Crystal record: Cu3AgHf2P4 (Cm)

This crystal was built from Cu2HfP2 (P-3m1) by replacing 25% of the Cu by Ag in an ordered pattern.

Method
r2SCAN: meta-GGA DFT, gave the structure
HSE06: hybrid DFT, at the r2SCAN geometry
PBEsol: plane-wave DFT, relaxed for itself
PET-OMat-S: machine-learned potential, relaxed for itself

Computing times, on virtual CPUs of a shared Intel Xeon server
Method | k-points | One run
r2SCAN | 9×9×9 | 2.1 min on 16 CPUs
PBEsol | 9×9×9 | 3 min on 8 CPUs
HSE06 | 9×9×9 | 7.1 min on 16 CPUs
PET-OMat-S | n/a | under 1 s on 1 CPU
One run is the wall time to compute the 10-atom cell from scratch, at fixed geometry with those k-points, plus any analysis of its bands, orbitals and charges, which differs between methods.

The formation energy's elemental references include orthorhombic P. HSE06 tends to make a metal's bands too wide and its moments too large, so a GGA is often nearer to measurement. The density of states is a broadened average over interpolated bands, and can be 20% or more from the value at the Fermi level itself.

Structure
Monoclinic, Cm (No. 8), with a = 14.202 Å, b = 3.830 Å, c = 6.650 Å, β = 117.8°
P 2a (0.3827, 0, 0.715), 2a (0.8759, 0, 0.210), 2a (0.6139, 0, 0.266), 2a (0.1189, 0, 0.799)
Ag 2a (0.1867, 0, 0.522)
Cu 2a (0.6853, 0, 0.016), 2a (0.8227, 0, 0.487), 2a (0.3182, 0, 0.989)
Hf 2a (0.9965, 0, 0.998), 2a (0.4993, 0, 0.499)

Stability
At 0 K, PET-OMat-S finds no imaginary vibration in a supercell of 40 atoms. Its r2SCAN energy of mixing from Cu2HfP2 and Ag2HfP2 in the P-3m1 structure is +37 meV/atom.

Properties
Property | Method and value
Formation energy (eV/atom) | r2SCAN gives −0.611, PBEsol gives −0.574, PET-OMat-S gives −0.534
Volume per atom (Å³) | r2SCAN gives 16.00, PBEsol gives 15.57, PET-OMat-S gives 16.21
Bulk modulus (GPa) | PET-OMat-S gives 123
Density of states within 0.4 eV of E_F (states/eV per atom) | r2SCAN gives 0.13, HSE06 gives 0.08, PBEsol gives 0.16

It has no band gap in r2SCAN, and the states at the Fermi level are mainly Hf d and P p. It has none in HSE06 either.